Relaxed structures: Ba4Se3Te

In Ba4Se3Te, a fraction x of the Ba atoms was replaced by Sr. Every composition used one cell of 8 atoms with 4 of these sites, and the atoms and the lattice relaxed.

Ba4Se3Te (I4/mmm), relaxed in PBEsol (GPAW):
{"group": "I4/mmm", "cell": {"a": 6.677, "c": 13.318}, "sites": [["Ba", "4c", 0, 0.5, 0], ["Ba", "4e", 0, 0, 0.2581], ["Se", "2b", 0, 0, 0.5], ["Se", "4d", 0, 0.5, 0.25], ["Te", "2a", 0, 0, 0]]}

Ba4Se3Te (I4/mmm), relaxed in vdW-DF-C09 (SIESTA):
{"group": "I4/mmm", "cell": {"a": 6.676, "c": 13.319}, "sites": [["Ba", "4c", 0, 0.5, 0], ["Ba", "4e", 0, 0, 0.2581], ["Se", "2b", 0, 0, 0.5], ["Se", "4d", 0, 0.5, 0.25], ["Te", "2a", 0, 0, 0]]}

Ba3SrSe3Te (Immm), relaxed in PBEsol (GPAW):
{"group": "Immm", "cell": {"a": 6.56, "b": 6.619, "c": 13.175}, "sites": [["Ba", "2d", 0, 0.5, 0], ["Ba", "4i", 0, 0, 0.2582], ["Se", "2c", 0, 0, 0.5], ["Se", "4j", 0, 0.5, 0.2572], ["Sr", "2b", 0, 0.5, 0.5], ["Te", "2a", 0, 0, 0]]}

Ba3SrSe3Te (Immm), relaxed in r2SCAN (VASP):
{"group": "Immm", "cell": {"a": 6.645, "b": 6.705, "c": 13.346}, "sites": [["Ba", "2d", 0, 0.5, 0], ["Ba", "4i", 0, 0, 0.2584], ["Se", "2c", 0, 0, 0.5], ["Se", "4j", 0, 0.5, 0.2574], ["Sr", "2b", 0, 0.5, 0.5], ["Te", "2a", 0, 0, 0]]}

Ba2Sr2Se3Te (I4/mmm), relaxed in PBEsol (GPAW):
{"group": "I4/mmm", "cell": {"a": 6.543, "c": 12.925}, "sites": [["Ba", "4c", 0, 0.5, 0], ["Se", "2b", 0, 0, 0.5], ["Se", "4d", 0, 0.5, 0.25], ["Sr", "4e", 0, 0, 0.2583], ["Te", "2a", 0, 0, 0]]}

Ba2Sr2Se3Te (I4/mmm), relaxed in r2SCAN (VASP):
{"group": "I4/mmm", "cell": {"a": 6.629, "c": 13.086}, "sites": [["Ba", "4c", 0, 0.5, 0], ["Se", "2b", 0, 0, 0.5], ["Se", "4d", 0, 0.5, 0.25], ["Sr", "4e", 0, 0, 0.2586], ["Te", "2a", 0, 0, 0]]}

Ba2Sr2Se3Te (I4/mmm), relaxed in vdW-DF-C09 (SIESTA):
{"group": "I4/mmm", "cell": {"a": 6.545, "c": 12.939}, "sites": [["Ba", "4c", 0, 0.5, 0], ["Se", "2b", 0, 0, 0.5], ["Se", "4d", 0, 0.5, 0.25], ["Sr", "4e", 0, 0, 0.2583], ["Te", "2a", 0, 0, 0]]}

BaSr3Se3Te (Immm), relaxed in PBEsol (GPAW):
{"group": "Immm", "cell": {"a": 6.408, "b": 6.473, "c": 12.743}, "sites": [["Ba", "2d", 0, 0.5, 0], ["Se", "2c", 0, 0, 0.5], ["Se", "4j", 0, 0.5, 0.2562], ["Sr", "2b", 0, 0.5, 0.5], ["Sr", "4i", 0, 0, 0.2584], ["Te", "2a", 0, 0, 0]]}

BaSr3Se3Te (Immm), relaxed in r2SCAN (VASP):
{"group": "Immm", "cell": {"a": 6.492, "b": 6.557, "c": 12.91}, "sites": [["Ba", "2d", 0, 0.5, 0], ["Se", "2c", 0, 0, 0.5], ["Se", "4j", 0, 0.5, 0.2562], ["Sr", "2b", 0, 0.5, 0.5], ["Sr", "4i", 0, 0, 0.2586], ["Te", "2a", 0, 0, 0]]}

Sr4Se3Te (I4/mmm), relaxed in PBEsol (GPAW):
{"group": "I4/mmm", "cell": {"a": 6.319, "c": 12.601}, "sites": [["Se", "2b", 0, 0, 0.5], ["Se", "4d", 0, 0.5, 0.25], ["Sr", "4c", 0, 0.5, 0], ["Sr", "4e", 0, 0, 0.2584], ["Te", "2a", 0, 0, 0]]}
